Tetragonal Y2LiSn from first principles

Y2LiSn was built from Y2AgSn (P4/mmm) by replacing Ag by Li.

Method
r2SCAN: meta-GGA DFT (our DFT code), gave the structure
HSE06: hybrid DFT (our DFT code), relaxed for itself

Computing times, on virtual CPUs of a shared Intel Xeon server
Method | k-points | One run
r2SCAN (our DFT code) | 8×8×10 | 70 s on 1 CPU
revTPSS (VASP) | 8×8×10 | not given
HSE06 (our DFT code) | 7×7×8 | 43 s on 4 CPUs
One run is the wall time to compute the 4-atom cell from scratch, at fixed geometry with those k-points, plus any analysis of its bands, orbitals and charges, which differs between methods.

The plasma energy is the unscreened one, from the bands' slopes on the Fermi surface, which was sampled on a fine grid of its own, and not on the k-mesh. It is not the plasmon's energy, which is shifted by transitions between bands. Among metals that have been measured, Drude fits to optical data mostly come within 10% of such values for simple and noble metals. They are up to about 40% lower for transition metals and their compounds, and lower still for strongly correlated ones. The mean over directions is a root mean square. The product ρλ of resistivity and mean free path follows from the Fermi surface alone, which was sampled on a fine grid of its own, and not on the k-mesh. It assumes one mean free path λ for all electrons, and gives neither ρ nor λ by itself. The smaller it is, the less resistivity a thin film's or wire's surfaces add. As a guide to real films it is rough: among metals that have been measured, fits to resistivity against thickness match it for some, and are larger for most, at times tenfold. The mean over directions is a harmonic one. HSE06 tends to make a metal's bands too wide and its moments too large, so a GGA is often nearer to measurement.

Structure
The crystal is tetragonal (P4/mmm). Its primitive cell in POSCAR format:
Y2LiSn
1.0
4.9234 0 0
0 4.9234 0
0 0 4.2448
Y Li Sn
2 1 1
Direct
0 0.5 0.5
0.5 0 0.5
0 0 0
0.5 0.5 0

Properties
Property | r2SCAN | HSE06
Formation energy (eV/atom) | −0.508 | −0.518
Volume per atom (Å³) | 25.72 | 25.65
Drude plasma energy (mean over directions), in eV | 3.33 | n/a
Resistivity times mean free path, ρλ (mean over directions), in 10⁻¹⁶ Ω m² | 17.5 | n/a

It has no band gap in r2SCAN, and the states at the Fermi level are mainly Y d. It has none in HSE06 either. GAM in the program VASP disagrees on the formation energy, giving −0.290 eV/atom.

Stability
At 0 K, r2SCAN finds no imaginary vibration at the zone centre, though the machine-learned potential PET-OMAD-S finds it unstable, with imaginary vibration in a supercell of 64 atoms (down to 26i cm⁻¹).